Relaxed structures: Ag2CdI4

In Ag2CdI4, every Ag atom was replaced by Li, Cu or Au. Each began in the structure of Ag2CdI4, and the atoms and the lattice relaxed within its symmetry.

Ag2CdI4 (P-42m), relaxed in HSE06 (our DFT code):
{"group": "P-42m", "cell": {"a": 6.6, "c": 6.364}, "sites": [["Ag", "2e", 0, 0.5, 0], ["Cd", "1b", 0.5, 0.5, 0.5], ["I", "4n", 0.2453, 0.2453, 0.7388]]}

Ag2CdI4 (P-42m), relaxed in LDA (GPAW):
{"group": "P-42m", "cell": {"a": 6.247, "c": 6.126}, "sites": [["Ag", "2e", 0, 0.5, 0], ["Cd", "1b", 0.5, 0.5, 0.5], ["I", "4n", 0.2315, 0.2315, 0.7319]]}

Li2CdI4 (P-42m), relaxed in PBEsol (our DFT code):
{"group": "P-42m", "cell": {"a": 6.331, "c": 6.175}, "sites": [["Cd", "1b", 0.5, 0.5, 0.5], ["I", "4n", 0.2377, 0.2377, 0.7448], ["Li", "2e", 0, 0.5, 0]]}

Cu2CdI4 (P-42m), relaxed in PBEsol (our DFT code):
{"group": "P-42m", "cell": {"a": 6.017, "c": 6.149}, "sites": [["Cd", "1b", 0.5, 0.5, 0.5], ["Cu", "2e", 0, 0.5, 0], ["I", "4n", 0.2327, 0.2327, 0.7624]]}

Cu2CdI4 (P-42m), relaxed in r2SCAN (our DFT code):
{"group": "P-42m", "cell": {"a": 6.123, "c": 6.238}, "sites": [["Cd", "1b", 0.5, 0.5, 0.5], ["Cu", "2e", 0, 0.5, 0], ["I", "4n", 0.236, 0.236, 0.7634]]}

Au2CdI4 (P-42m), unstable to distortion according to a learned potential, relaxed in PBEsol (our DFT code):
{"group": "P-42m", "cell": {"a": 6.364, "c": 6.086}, "sites": [["Au", "2e", 0, 0.5, 0], ["Cd", "1b", 0.5, 0.5, 0.5], ["I", "4n", 0.234, 0.234, 0.7383]]}

Au2CdI4 (P-42m), unstable to distortion according to a learned potential, relaxed in r2SCAN (our DFT code):
{"group": "P-42m", "cell": {"a": 6.474, "c": 6.193}, "sites": [["Au", "2e", 0, 0.5, 0], ["Cd", "1b", 0.5, 0.5, 0.5], ["I", "4n", 0.2376, 0.2376, 0.74]]}

Au2CdI4 (P-42m), unstable to distortion according to a learned potential, relaxed in LDA (GPAW):
{"group": "P-42m", "cell": {"a": 6.278, "c": 5.988}, "sites": [["Au", "2e", 0, 0.5, 0], ["Cd", "1b", 0.5, 0.5, 0.5], ["I", "4n", 0.2302, 0.2302, 0.7316]]}

Au2CdI4 (P-42m), held on the lattice of Ag2CdI4, relaxed in HSE06 (our DFT code):
{"group": "P-42m", "cell": {"a": 6.602, "c": 6.364}, "sites": [["Au", "2e", 0, 0.5, 0], ["Cd", "1b", 0.5, 0.5, 0.5], ["I", "4n", 0.2478, 0.2478, 0.7493]]}

Au2CdI4 (P-42m), held on the lattice of Ag2CdI4, relaxed in PBEsol (our DFT code):
{"group": "P-42m", "cell": {"a": 6.379, "c": 6.214}, "sites": [["Au", "2e", 0, 0.5, 0], ["Cd", "1b", 0.5, 0.5, 0.5], ["I", "4n", 0.2372, 0.2372, 0.7423]]}

Au2CdI4 (P-42m), held on the lattice of Ag2CdI4, relaxed in r2SCAN (our DFT code):
{"group": "P-42m", "cell": {"a": 6.52, "c": 6.33}, "sites": [["Au", "2e", 0, 0.5, 0], ["Cd", "1b", 0.5, 0.5, 0.5], ["I", "4n", 0.2421, 0.2421, 0.7448]]}
